Relaxed structures: W2TeO9

Shear strain was applied to W2TeO9 between [100] and [001]. The strain is the decrease of the right angle between them, in hundredths of a radian. Indices refer to the conventional cell of the ordered crystal (Cmmm). Only the atoms relaxed in the strained cells.

W2TeO9 (Cmmm), +1.5% shear strain between [100] and [001], relaxed in PBE (VASP):
{"group": "C2/m", "cell": {"a": 7.448, "b": 12.782, "c": 3.831, "beta": 90.86}, "sites": [["O", "2d", 0, 0.5, 0.5], ["O", "4f", 0.25, 0.25, 0.5], ["O", "4g", 0, 0.2149, 0], ["O", "8j", 0.1872, 0.3957, 0.0014], ["Te", "2b", 0, 0.5, 0], ["W", "4e", 0.25, 0.25, 0]]}

W2TeO9 (Cmmm), +3% shear strain between [100] and [001], relaxed in PBE (VASP):
{"group": "C2/m", "cell": {"a": 7.449, "b": 12.782, "c": 3.831, "beta": 91.72}, "sites": [["O", "2d", 0, 0.5, 0.5], ["O", "4f", 0.25, 0.25, 0.5], ["O", "4g", 0, 0.2149, 0], ["O", "8j", 0.1873, 0.3957, 0.0028], ["Te", "2b", 0, 0.5, 0], ["W", "4e", 0.25, 0.25, 0]]}

W2TeO9 (Cmmm), +4.5% shear strain between [100] and [001], relaxed in PBE (VASP):
{"group": "C2/m", "cell": {"a": 7.45, "b": 12.782, "c": 3.831, "beta": 92.58}, "sites": [["O", "2d", 0, 0.5, 0.5], ["O", "4f", 0.25, 0.25, 0.5], ["O", "4g", 0, 0.2149, 0], ["O", "8j", 0.1873, 0.3957, 0.0041], ["Te", "2b", 0, 0.5, 0], ["W", "4e", 0.25, 0.25, 0]]}
